Crystal record: GeNS3 (R-3)

GeNS3 was modelled from SnPS3 (R-3) by replacing P by N, then replacing Sn by Ge.

How was it computed?
We optimised the atoms and lattice with plane-wave r2SCAN+rVV10 in VASP, keeping the symmetry. For comparison we relaxed it with rev-vdW-DF2 (VASP).

Computing times, on virtual CPUs of a shared Intel Xeon server
Method | k-points | One run
r2SCAN+rVV10 (VASP) | 7×7×7 | 2.8 min on 12 CPUs
rev-vdW-DF2 (VASP) | 7×7×7 | 2.4 min on 12 CPUs
One run is the wall time to compute the 10-atom cell from scratch, at fixed geometry with those k-points, plus any analysis of its bands, orbitals and charges, which differs between methods.

In a related crystal, the density of states at E_F still moved on a denser k-mesh. The formation energy's elemental references include the S8 molecule. The density of states is a broadened average over interpolated bands, and can be 20% or more from the value at the Fermi level itself.

Where are the atoms?
The crystal is trigonal (R-3). Its primitive cell in JSON:
{"lattice_angstrom": [[2.7854, -6.5067, -1.6081], [0.0, -6.5067, 3.2163], [-2.7854, -6.5067, -1.6081]], "species": ["N", "N", "S", "S", "S", "S", "S", "S", "Ge", "Ge"], "fractional": [[0.5791, 0.5791, 0.5791], [0.4209, 0.4209, 0.4209], [0.7259, 0.1215, 0.3802], [0.2741, 0.8785, 0.6198], [0.1215, 0.3802, 0.7259], [0.8785, 0.6198, 0.2741], [0.3802, 0.7259, 0.1215], [0.6198, 0.2741, 0.8785], [0.8289, 0.8289, 0.8289], [0.1711, 0.1711, 0.1711]]}

What is known of its stability?
In r2SCAN+rVV10 it is unstable against its elements.

What does the calculation predict?
Method | Formation energy (eV/atom) | Volume per atom (Å³) | Density of states at E_F (states/eV per atom)
r2SCAN+rVV10 | 0.276 | 17.49 | 0.21
rev-vdW-DF2 | 0.193 | 17.77 | 0.23

It has no band gap in r2SCAN+rVV10, and the states at the Fermi level are mainly S p.